Relaxed structures: Sc3Pt2

Superlattices of Sc3Pt2 and Sc3Cu2 were built with (11-20) interfaces. Each has n planes of Pt and then n of Cu, and n was varied. Each stands free: its atoms and lattice relaxed, so the two kinds of layer share one in-plane lattice. The two pure crystals are given unstrained, in the same structure.

Sc3Pt2 (P-3m1), relaxed in PBEsol:
{"group": "P-3m1", "cell": {"a": 4.533, "c": 5.573}, "sites": [["Pt", "2d", "1/3", "2/3", 0.8348], ["Sc", "1a", 0, 0, 0], ["Sc", "2d", "1/3", "2/3", 0.342]]}

Sc3Pt2 (P-3m1), relaxed in r2SCAN+SOC:
{"group": "P-3m1", "cell": {"a": 4.557, "c": 5.621}, "sites": [["Pt", "2d", "1/3", "2/3", 0.8332], ["Sc", "1a", 0, 0, 0], ["Sc", "2d", "1/3", "2/3", 0.3413]]}

Sc3Pt2 (P-3m1), relaxed in HSE06:
{"group": "P-3m1", "cell": {"a": 4.579, "c": 5.593}, "sites": [["Pt", "2d", "1/3", "2/3", 0.8369], ["Sc", "1a", 0, 0, 0], ["Sc", "2d", "1/3", "2/3", 0.3414]]}

Sc3CuPt (P2/m), 1 + 1 superlattice, relaxed in PBEsol:
{"group": "P2/m", "cell": {"a": 5.554, "b": 4.49, "c": 7.838, "beta": 90.09}, "sites": [["Cu", "2m", 0.1485, 0, 0.3339], ["Pt", "2n", 0.1619, 0.5, 0.8306], ["Sc", "1a", 0, 0, 0], ["Sc", "1f", 0, 0.5, 0.5], ["Sc", "2m", 0.342, 0, 0.6687], ["Sc", "2n", 0.342, 0.5, 0.1641]]}

Sc3CuPt (P2/m), 1 + 1 superlattice, relaxed in r2SCAN+SOC:
{"group": "P2/m", "cell": {"a": 5.601, "b": 4.527, "c": 7.889, "beta": 90.09}, "sites": [["Cu", "2m", 0.15, 0, 0.3346], ["Pt", "2n", 0.1633, 0.5, 0.8305], ["Sc", "1a", 0, 0, 0], ["Sc", "1f", 0, 0.5, 0.5], ["Sc", "2m", 0.3398, 0, 0.6696], ["Sc", "2n", 0.3408, 0.5, 0.1632]]}

Sc3CuPt (P2/m), 1 + 1 superlattice, relaxed in HSE06:
{"group": "P2/m", "cell": {"a": 5.64, "b": 4.549, "c": 7.921, "beta": 90.08}, "sites": [["Cu", "2m", 0.1432, 0, 0.3352], ["Pt", "2n", 0.1601, 0.5, 0.8306], ["Sc", "1a", 0, 0, 0], ["Sc", "1f", 0, 0.5, 0.5], ["Sc", "2m", 0.3371, 0, 0.6729], ["Sc", "2n", 0.3403, 0.5, 0.1603]]}

Sc3CuPt (P2/c), 2 + 2 superlattice, relaxed in PBEsol:
{"group": "P2/c", "cell": {"a": 5.553, "b": 9.04, "c": 7.8, "beta": 90.02}, "sites": [["Cu", "4g", 0.146, 0.3759, 0.9145], ["Pt", "4g", 0.1624, 0.1274, 0.4184], ["Sc", "2e", 0, 0.1261, 0.75], ["Sc", "2e", 0, 0.3771, 0.25], ["Sc", "4g", 0.3413, 0.373, 0.5806], ["Sc", "4g", 0.3422, 0.1227, 0.0858]]}

Sc3CuPt (P2/c), 2 + 2 superlattice, relaxed in r2SCAN+SOC:
{"group": "P2/c", "cell": {"a": 5.605, "b": 9.098, "c": 7.857, "beta": 90.07}, "sites": [["Cu", "4g", 0.1464, 0.1234, 0.5858], ["Pt", "4g", 0.164, 0.3726, 0.0814], ["Sc", "2e", 0, 0.1237, 0.25], ["Sc", "2e", 0, 0.3744, 0.75], ["Sc", "4g", 0.3391, 0.1271, 0.9202], ["Sc", "4g", 0.3412, 0.3781, 0.4133]]}

Sc3CuPt (P2/c), 2 + 2 superlattice, relaxed in HSE06:
{"group": "P2/c", "cell": {"a": 5.627, "b": 9.141, "c": 7.912, "beta": 90.13}, "sites": [["Cu", "4g", 0.1424, 0.1226, 0.5841], ["Pt", "4g", 0.1599, 0.3728, 0.0815], ["Sc", "2e", 0, 0.1252, 0.25], ["Sc", "2e", 0, 0.3752, 0.75], ["Sc", "4g", 0.3363, 0.1291, 0.9221], ["Sc", "4g", 0.3409, 0.3809, 0.4118]]}

Sc3Cu2 (P-3m1), unstable to distortion according to a learned potential, relaxed in r2SCAN:
{"group": "P-3m1", "cell": {"a": 4.493, "c": 5.579}, "sites": [["Cu", "2d", "1/3", "2/3", 0.8615], ["Sc", "1a", 0, 0, 0], ["Sc", "2d", "1/3", "2/3", 0.342]]}

Sc3Cu2 (P-3m1), unstable to distortion according to a learned potential, relaxed in PBEsol:
{"group": "P-3m1", "cell": {"a": 4.464, "c": 5.513}, "sites": [["Cu", "2d", "1/3", "2/3", 0.8602], ["Sc", "1a", 0, 0, 0], ["Sc", "2d", "1/3", "2/3", 0.3433]]}

Sc3Cu2 (P-3m1), unstable to distortion according to a learned potential, relaxed in r2SCAN+SOC:
{"group": "P-3m1", "cell": {"a": 4.492, "c": 5.58}, "sites": [["Cu", "2d", "1/3", "2/3", 0.8618], ["Sc", "1a", 0, 0, 0], ["Sc", "2d", "1/3", "2/3", 0.3419]]}

Sc3Cu2 (P-3m1), unstable to distortion according to a learned potential, relaxed in HSE06:
{"group": "P-3m1", "cell": {"a": 4.531, "c": 5.619}, "sites": [["Cu", "2d", "1/3", "2/3", 0.864], ["Sc", "1a", 0, 0, 0], ["Sc", "2d", "1/3", "2/3", 0.3399]]}
